Relaxed structures: Pt3In

A uniaxial stress strained Pt3In along [110]. Positive strain is tensile. The atoms and the rest of the lattice relaxed, so that the only stress is the imposed one.

Pt3In (Pm-3m), relaxed in r2SCAN (VASP):
{"group": "Pm-3m", "cell": {"a": 4.019}, "sites": [["In", "1a", 0, 0, 0], ["Pt", "3c", 0, 0.5, 0.5]]}

Pt3In (Pm-3m), relaxed in OFR2 (VASP):
{"group": "Pm-3m", "cell": {"a": 3.999}, "sites": [["In", "1a", 0, 0, 0], ["Pt", "3c", 0, 0.5, 0.5]]}

Pt3In (Pm-3m), relaxed in MS2 (GPAW):
{"group": "Pm-3m", "cell": {"a": 3.983}, "sites": [["In", "1a", 0, 0, 0], ["Pt", "3c", 0, 0.5, 0.5]]}

Pt3In (Pm-3m), -1.6% uniaxial strain along [110], relaxed in r2SCAN (VASP):
{"group": "Cmmm", "cell": {"a": 5.593, "b": 5.702, "c": 4.051}, "sites": [["In", "2a", 0, 0, 0], ["Pt", "2b", 0, 0.5, 0], ["Pt", "4f", 0.25, 0.25, 0.5]]}

Pt3In (Pm-3m), -1.6% uniaxial strain along [110], relaxed in PBEsol (VASP):
{"group": "Cmmm", "cell": {"a": 5.556, "b": 5.663, "c": 4.025}, "sites": [["In", "2a", 0, 0, 0], ["Pt", "2b", 0, 0.5, 0], ["Pt", "4f", 0.25, 0.25, 0.5]]}

Pt3In (Pm-3m), -1.6% uniaxial strain along [110], relaxed in OFR2 (VASP):
{"group": "Cmmm", "cell": {"a": 5.565, "b": 5.674, "c": 4.031}, "sites": [["In", "2a", 0, 0, 0], ["Pt", "2b", 0, 0.5, 0], ["Pt", "4f", 0.25, 0.25, 0.5]]}

Pt3In (Pm-3m), -1.6% uniaxial strain along [110], relaxed in LDA (SIESTA):
{"group": "Cmmm", "cell": {"a": 5.524, "b": 5.626, "c": 4.006}, "sites": [["In", "2a", 0, 0, 0], ["Pt", "2b", 0, 0.5, 0], ["Pt", "4f", 0.25, 0.25, 0.5]]}

Pt3In (Pm-3m), -0.8% uniaxial strain along [110], relaxed in r2SCAN (VASP):
{"group": "Cmmm", "cell": {"a": 5.638, "b": 5.693, "c": 4.035}, "sites": [["In", "2a", 0, 0, 0], ["Pt", "2b", 0, 0.5, 0], ["Pt", "4f", 0.25, 0.25, 0.5]]}

Pt3In (Pm-3m), -0.8% uniaxial strain along [110], relaxed in PBEsol (VASP):
{"group": "Cmmm", "cell": {"a": 5.602, "b": 5.655, "c": 4.009}, "sites": [["In", "2a", 0, 0, 0], ["Pt", "2b", 0, 0.5, 0], ["Pt", "4f", 0.25, 0.25, 0.5]]}

Pt3In (Pm-3m), -0.8% uniaxial strain along [110], relaxed in OFR2 (VASP):
{"group": "Cmmm", "cell": {"a": 5.611, "b": 5.665, "c": 4.015}, "sites": [["In", "2a", 0, 0, 0], ["Pt", "2b", 0, 0.5, 0], ["Pt", "4f", 0.25, 0.25, 0.5]]}

Pt3In (Pm-3m), -0.8% uniaxial strain along [110], relaxed in LDA (SIESTA):
{"group": "Cmmm", "cell": {"a": 5.569, "b": 5.621, "c": 3.987}, "sites": [["In", "2a", 0, 0, 0], ["Pt", "2b", 0, 0.5, 0], ["Pt", "4f", 0.25, 0.25, 0.5]]}

Pt3In (Pm-3m), +0.8% uniaxial strain along [110], relaxed in r2SCAN (VASP):
{"group": "Cmmm", "cell": {"a": 5.675, "b": 5.729, "c": 4.003}, "sites": [["In", "2a", 0, 0, 0], ["Pt", "2b", 0, 0.5, 0], ["Pt", "4f", 0.25, 0.25, 0.5]]}

Pt3In (Pm-3m), +0.8% uniaxial strain along [110], relaxed in PBEsol (VASP):
{"group": "Cmmm", "cell": {"a": 5.639, "b": 5.692, "c": 3.977}, "sites": [["In", "2a", 0, 0, 0], ["Pt", "2b", 0, 0.5, 0], ["Pt", "4f", 0.25, 0.25, 0.5]]}

Pt3In (Pm-3m), +0.8% uniaxial strain along [110], relaxed in OFR2 (VASP):
{"group": "Cmmm", "cell": {"a": 5.648, "b": 5.701, "c": 3.983}, "sites": [["In", "2a", 0, 0, 0], ["Pt", "2b", 0, 0.5, 0], ["Pt", "4f", 0.25, 0.25, 0.5]]}

Pt3In (Pm-3m), +0.8% uniaxial strain along [110], relaxed in LDA (SIESTA):
{"group": "Cmmm", "cell": {"a": 5.608, "b": 5.659, "c": 3.952}, "sites": [["In", "2a", 0, 0, 0], ["Pt", "2b", 0, 0.5, 0], ["Pt", "4f", 0.25, 0.25, 0.5]]}

Pt3In (Pm-3m), +1.6% uniaxial strain along [110], relaxed in r2SCAN (VASP):
{"group": "Cmmm", "cell": {"a": 5.668, "b": 5.775, "c": 3.985}, "sites": [["In", "2a", 0, 0, 0], ["Pt", "2b", 0, 0.5, 0], ["Pt", "4f", 0.25, 0.25, 0.5]]}

Pt3In (Pm-3m), +1.6% uniaxial strain along [110], relaxed in PBEsol (VASP):
{"group": "Cmmm", "cell": {"a": 5.632, "b": 5.737, "c": 3.959}, "sites": [["In", "2a", 0, 0, 0], ["Pt", "2b", 0, 0.5, 0], ["Pt", "4f", 0.25, 0.25, 0.5]]}

Pt3In (Pm-3m), +1.6% uniaxial strain along [110], relaxed in OFR2 (VASP):
{"group": "Cmmm", "cell": {"a": 5.641, "b": 5.746, "c": 3.965}, "sites": [["In", "2a", 0, 0, 0], ["Pt", "2b", 0, 0.5, 0], ["Pt", "4f", 0.25, 0.25, 0.5]]}

Pt3In (Pm-3m), +1.6% uniaxial strain along [110], relaxed in MS2 (GPAW):
{"group": "Cmmm", "cell": {"a": 5.618, "b": 5.723, "c": 3.95}, "sites": [["In", "2a", 0, 0, 0], ["Pt", "2b", 0, 0.5, 0], ["Pt", "4f", 0.25, 0.25, 0.5]]}

Pt3In (Pm-3m), +1.6% uniaxial strain along [110], relaxed in LDA (SIESTA):
{"group": "Cmmm", "cell": {"a": 5.604, "b": 5.704, "c": 3.933}, "sites": [["In", "2a", 0, 0, 0], ["Pt", "2b", 0, 0.5, 0], ["Pt", "4f", 0.25, 0.25, 0.5]]}

Pt3In (Pm-3m), +1.6% uniaxial strain along [110], other dimensions held, relaxed in r2SCAN (VASP):
{"group": "Cmmm", "cell": {"a": 5.684, "b": 5.775, "c": 4.019}, "sites": [["In", "2a", 0, 0, 0], ["Pt", "2b", 0, 0.5, 0], ["Pt", "4f", 0.25, 0.25, 0.5]]}

Pt3In (Pm-3m), +1.6% uniaxial strain along [110], other dimensions held, relaxed in PBEsol (VASP):
{"group": "Cmmm", "cell": {"a": 5.647, "b": 5.737, "c": 3.993}, "sites": [["In", "2a", 0, 0, 0], ["Pt", "2b", 0, 0.5, 0], ["Pt", "4f", 0.25, 0.25, 0.5]]}

Pt3In (Pm-3m), +1.6% uniaxial strain along [110], other dimensions held, relaxed in OFR2 (VASP):
{"group": "Cmmm", "cell": {"a": 5.656, "b": 5.746, "c": 3.999}, "sites": [["In", "2a", 0, 0, 0], ["Pt", "2b", 0, 0.5, 0], ["Pt", "4f", 0.25, 0.25, 0.5]]}

Pt3In (Pm-3m), +1.6% uniaxial strain along [110], other dimensions held, relaxed in LDA (SIESTA):
{"group": "Cmmm", "cell": {"a": 5.614, "b": 5.704, "c": 3.97}, "sites": [["In", "2a", 0, 0, 0], ["Pt", "2b", 0, 0.5, 0], ["Pt", "4f", 0.25, 0.25, 0.5]]}
